Computed properties of Sn3SiSe8 (P-3m1)

This crystal was built from Sn3GeSe8 (P-3m1; itself made from SnSe2 by substitution) by replacing Ge by Si.

Method
PBE+D3(BJ): plane-wave DFT (VASP), gave the structure
MACE-MPA-0+D3(BJ): machine-learned potential, relaxed for itself

Computing times, on virtual CPUs of a shared server
Method | k-points | One run
PBE+D3(BJ) (VASP) | 8×8×1 | 3.1 min on 1 CPU
MACE-MPA-0+D3(BJ) | n/a | under 1 s on 1 CPU
One run is the wall time to compute the 12-atom cell from scratch, at fixed geometry with those k-points, plus any analysis of its bands, orbitals and charges, which differs between methods.

Structure
The crystal is trigonal (P-3m1). Its primitive cell in POSCAR format:
Sn3SiSe8
1.0
1.8735 3.2449 0
-3.7469 0 0
0 0 24.068
Si Se Sn
1 8 3
Direct
0 0 0.5
0.3333 0.6667 0.9325
0.6667 0.3333 0.8116
0.3333 0.6667 0.1884
0.6667 0.3333 0.0675
0.3333 0.6667 0.4431
0.6667 0.3333 0.3235
0.3333 0.6667 0.6765
0.6667 0.3333 0.5569
0 0 0.7441
0 0 0
0 0 0.2559

Si has 6 Se at 2.56 Å; Sn has 6 Se at 2.71 Å.

Stability
At 0 K, MACE-MPA-0+D3(BJ) finds no imaginary vibration in a supercell of 48 atoms.

Properties
Property | PBE+D3(BJ) | MACE-MPA-0+D3(BJ)
Band gap (eV) | 0.21 | n/a
Formation energy (eV/atom) | −0.326 | −0.366
Volume per atom (Å³) | 24.39 | 24.56
Bulk modulus (GPa) | n/a | 30